Crystal record: Mg7Dy10Eu3Fe4 (R3m)

The starting structure is that of Mg7Dy13Co4 (R3m), with the Dy on one of its sites replaced by Eu, and Co replaced by Fe.

Method
VASP relaxed the atoms and the lattice in PBE+U, with PBE PAW potentials (Mg, Fe_pv, Eu, Dy_3), a 520 eV cutoff, Gaussian smearing of 0.1 eV, U = 6 eV on Eu f and 4×4×4 k-points along the computed cell's own vectors. The spins are collinear and spin–orbit coupling is left out, so no moment has an orbital part. An atom's moment is the part within a sphere round it, so the atoms' moments needn't add up to the cell's. In a test, such moments on V to Ni lay typically 0.2 to 0.4 μB from measured ordered moments. In a test, a search of spin orders like the one below ended with antiparallel spins for three in four known antiferromagnets, and with parallel ones for seven in eight ferromagnets.

Computing times, on virtual CPUs of a shared server
Method | k-points | Work | Runs | Total CPU time
PBE+U (VASP) | 4×4×4 | 1 cell of 24 atoms, relaxed | 5 | 65 h
A total includes any relaxation, mostly from another method's geometry, and further runs for band edges, spin states, other properties or references, whose cells and meshes can differ.

The 4f electrons of Dy are frozen in the core, as in Dy³⁺, so no computed moment includes theirs. By Hund's rules the free ion has 10 μB, from spin and orbit together, and a crystal's field can lower that. The PBE+U formation energy is against the pure elements, each relaxed by the same method, and has no fitted corrections. In a test on known compounds, such values lay typically 0.05 eV per atom from measured enthalpies, and over 0.18 in one case of ten.

Structure
The crystal is trigonal, R3m (No. 160, hexagonal axes), with a = 9.528 Å, c = 24.388 Å. These and the sites are of the conventional cell, and the computed one has 24 atoms.

Element | Site | Position | Spin moment in PBE+U, without the 4f electrons of Dy (μB)
Mg | 3a | 0, 0, 0.4214 | 0.00
Mg | 9b | 0.2204, 0.1102, 0.5276 | 0.00
Mg | 9b | 0.2363, 0.1182, 0.1951 | 0.00
Fe | 3a | 0, 0, 0.8694 | −1.76
Fe | 9b | 0.3659, 0.1829, 0.0321 | −1.11
Eu | 9b | 0.5397, 0.0794, 0.1169 | 6.78
Dy | 9b | 0.5414, 0.0828, 0.2694 | 0.16
Dy | 9b | 0.1221, 0.2442, 0.0632 | 0.16
Dy | 3a | 0, 0, 0.6489 | 0.19
Dy | 9b | 0.1319, 0.2639, 0.3158 | 0.09

Results
Property | Method and value
Net spin moment of the 24-atom cell, without the 4f electrons of Dy | PBE+U gives 18.67 μB
Formation energy | PBE+U gives 0.065 eV/atom
Volume | PBE+U gives 26.63 Å³ per atom

In PBE+U the state given has antiparallel spins that don't cancel, and no gap or one of under 0.1 eV. Its spins started with sizes of 3 μB on Fe and 7 μB on Eu. The crystal was first relaxed from a start with the spin of Eu opposed to those of the 3d metals, and two other patterns of signs were then tried at that geometry. The first state is the one given. The nearest other had parallel spins, with a net moment of 24.05 μB for this cell, and lay 30 meV per atom of Eu or Fe above it. An order that wasn't tried may lie lower. The relaxation kept the symmetry of the atoms and their starting spins. Any distortions of under 0.02 Å were then averaged out.

As the formation energy is positive, the crystal is unstable against its elements in this method.